Relaxed structures: MoReS4

In a sheet of MoReS4, every S atom was replaced by Se or Te. Each began in the structure of MoReS4, and the atoms and the in-plane lattice relaxed within its symmetry.

A sheet of MoReTe4, unstable to distortion according to a learned potential, relaxed in PBE (GPAW):
6
Lattice="3.4064 0 0 0 6.2626 0 0 0 16.8138" pbc="T T F"
Te 1.703 1.062 6.392
Te 0 4.144 6.808
Mo 0 1.792 8.407
Re 1.703 5.59 8.407
Te 0 4.144 10.006
Te 1.703 1.062 10.422
